Relaxed structures: Cr3TaCN3

Films of Cr3TaCN3 with (11-20) faces were cut to different thicknesses. Each has the bulk's composition, and bare surfaces. The in-plane lattice was held at the bulk's, and all atoms relaxed.

The (11-20) surface of Cr3TaCN3 (P3m1), 4.1 Å film, relaxed in PBEsol (doubtful):
24
Lattice="10.5569 0 0 0 4.7831 0 0 0 15.7631" pbc="T T F"
Ta 2.63 2.31 6.438
N 1.151 0.945 6.531
C 4.141 0.943 6.524
N 9.285 3.841 6.602
N 6.583 3.871 6.597
Cr 5.412 2.4 6.711
Cr 10.447 2.332 6.775
Cr 7.951 2.589 6.792
Cr 5.314 0.032 7.882
Ta 2.62 0.06 7.882
N 6.6 1.534 7.882
N 9.186 1.452 7.882
N 1.242 3.202 7.882
C 4.067 3.204 7.882
Cr 7.855 4.73 7.882
Cr 10.433 4.717 7.882
Cr 10.447 2.332 8.988
Cr 7.951 2.589 8.971
Cr 5.412 2.4 9.052
N 1.151 0.945 9.232
C 4.141 0.943 9.239
N 9.285 3.841 9.162
N 6.583 3.871 9.166
Ta 2.63 2.31 9.325

The (11-20) surface of Cr3TaCN3 (P3m1), 4.1 Å film, relaxed in r2SCAN (doubtful):
24
Lattice="10.5725 0 0 0 4.8221 0 0 0 15.7631" pbc="T T F"
Ta 2.639 2.341 6.428
N 1.176 0.958 6.487
C 4.152 0.99 6.519
N 9.34 3.821 6.581
N 6.579 3.925 6.58
Cr 5.421 2.468 6.703
Cr 10.462 2.286 6.807
Cr 7.981 2.609 6.799
Ta 2.626 0.085 7.882
Cr 5.283 0.104 7.882
N 9.168 1.387 7.882
N 6.587 1.578 7.882
N 1.272 3.232 7.882
C 4.076 3.276 7.882
Cr 7.801 4.723 7.882
Cr 10.415 4.684 7.882
Cr 10.462 2.286 8.956
Cr 7.981 2.609 8.964
Cr 5.421 2.468 9.06
C 4.152 0.99 9.244
N 9.34 3.821 9.182
N 6.579 3.925 9.184
N 1.176 0.958 9.276
Ta 2.639 2.341 9.335

The (11-20) surface of Cr3TaCN3 (P3m1), 5.5 Å film, relaxed in PBEsol (doubtful):
32
Lattice="10.5569 0 0 0 4.7831 0 0 0 17.1447" pbc="T T F"
Ta 2.62 2.344 6.406
N 1.111 0.989 6.515
C 4.153 0.965 6.488
N 6.592 3.829 6.622
N 9.286 3.809 6.598
Cr 7.932 2.561 6.816
Cr 5.41 2.37 6.853
Cr 10.439 2.359 6.949
Cr 5.342 4.781 7.743
Ta 2.628 0.072 7.785
C 4.066 3.221 7.839
N 1.259 3.251 7.846
Cr 10.461 4.774 7.76
N 6.656 1.512 7.892
N 9.155 1.483 7.923
Cr 7.902 4.727 7.867
N 9.155 3.875 9.222
C 4.066 0.829 9.306
N 1.259 0.86 9.298
Cr 7.902 2.336 9.278
N 6.656 3.904 9.253
Cr 5.342 2.39 9.401
Cr 10.461 2.382 9.385
Ta 2.628 2.463 9.36
Cr 10.439 4.751 10.196
Cr 7.932 0.17 10.329
Cr 5.41 4.761 10.291
N 6.592 1.437 10.523
N 9.286 1.418 10.547
N 1.111 3.38 10.63
C 4.153 3.357 10.656
Ta 2.62 4.736 10.739

The (11-20) surface of Cr3TaCN3 (P3m1), 5.5 Å film, relaxed in r2SCAN (doubtful):
32
Lattice="10.5725 0 0 0 4.8221 0 0 0 17.1447" pbc="T T F"
C 4.162 0.979 6.446
Ta 2.619 2.356 6.4
N 1.109 1.009 6.486
N 6.596 3.85 6.597
N 9.312 3.814 6.57
Cr 7.944 2.589 6.807
Cr 5.411 2.384 6.858
Cr 10.458 2.37 6.974
Cr 5.352 0.002 7.69
Cr 10.469 4.812 7.728
Ta 2.644 0.086 7.782
N 1.274 3.299 7.83
C 4.076 3.262 7.825
N 6.656 1.519 7.888
N 9.163 1.485 7.92
Cr 7.907 4.761 7.875
N 9.163 3.896 9.224
N 1.274 0.888 9.315
C 4.076 0.851 9.32
Cr 7.907 2.35 9.269
N 6.656 3.93 9.257
Cr 10.469 2.401 9.417
Ta 2.644 2.497 9.363
Cr 5.352 2.413 9.454
Cr 10.458 4.781 10.17
Cr 7.944 0.178 10.338
Cr 5.411 4.795 10.287
N 6.596 1.439 10.547
N 9.312 1.403 10.574
N 1.109 3.42 10.658
C 4.162 3.39 10.699
Ta 2.619 4.767 10.745

The (11-20) surface of Cr3TaCN3 (P3m1), 6.9 Å film, relaxed in PBEsol (doubtful):
40
Lattice="10.5569 0 0 0 4.7831 0 0 0 18.5263" pbc="T T F"
Ta 2.624 2.323 6.351
N 1.122 0.959 6.476
C 4.152 0.957 6.463
N 6.607 3.865 6.642
N 9.254 3.851 6.664
Cr 10.445 2.302 6.846
Cr 5.413 2.41 6.797
Cr 7.952 2.577 6.803
Cr 5.342 0.089 7.68
Cr 10.435 0.055 7.748
Ta 2.616 0.047 7.763
N 1.211 3.218 7.792
C 4.098 3.225 7.826
N 9.147 1.533 7.945
N 6.647 1.555 7.916
Cr 7.905 4.737 7.953
N 1.208 0.766 9.263
C 4.102 0.757 9.263
Cr 5.335 2.246 9.263
Cr 10.437 2.25 9.263
Ta 2.612 2.419 9.263
Cr 7.897 2.352 9.263
N 6.718 3.949 9.263
N 9.28 3.953 9.263
N 9.147 1.533 10.581
N 6.647 1.555 10.61
Cr 7.905 4.737 10.573
N 1.211 3.218 10.734
C 4.098 3.225 10.7
Ta 2.616 0.047 10.763
Cr 5.342 0.089 10.847
Cr 10.435 0.055 10.778
Cr 10.445 2.302 11.681
Cr 5.413 2.41 11.729
Cr 7.952 2.577 11.723
N 6.607 3.865 11.884
N 9.254 3.851 11.862
N 1.122 0.959 12.05
C 4.152 0.957 12.064
Ta 2.624 2.323 12.175

The (11-20) surface of Cr3TaCN3 (P3m1), 6.9 Å film, relaxed in r2SCAN (doubtful):
40
Lattice="10.5725 0 0 0 4.8221 0 0 0 18.5263" pbc="T T F"
Ta 2.63 2.331 6.337
N 1.125 0.973 6.44
C 4.163 0.965 6.422
N 6.6 3.895 6.598
N 9.275 3.883 6.652
Cr 10.451 2.293 6.838
Cr 5.418 2.447 6.789
Cr 7.98 2.609 6.797
Cr 5.346 0.107 7.62
Cr 10.451 0.062 7.73
Ta 2.624 0.049 7.754
N 1.217 3.249 7.764
C 4.106 3.261 7.804
N 9.147 1.539 7.939
N 6.647 1.568 7.902
Cr 7.918 4.763 7.949
N 1.217 0.775 9.263
C 4.113 0.773 9.263
Cr 5.338 2.237 9.263
Cr 10.448 2.239 9.263
Ta 2.619 2.448 9.263
Cr 7.907 2.378 9.263
N 6.737 3.98 9.263
N 9.305 3.981 9.263
N 9.147 1.539 10.587
N 6.647 1.568 10.624
Cr 7.918 4.763 10.578
C 4.106 3.261 10.722
Ta 2.624 0.049 10.772
Cr 10.451 0.062 10.796
N 1.217 3.249 10.763
Cr 5.346 0.107 10.906
Cr 10.451 2.293 11.688
Cr 5.418 2.447 11.737
Cr 7.98 2.609 11.73
N 6.6 3.895 11.928
N 9.275 3.883 11.874
N 1.125 0.973 12.086
C 4.163 0.965 12.105
Ta 2.63 2.331 12.189
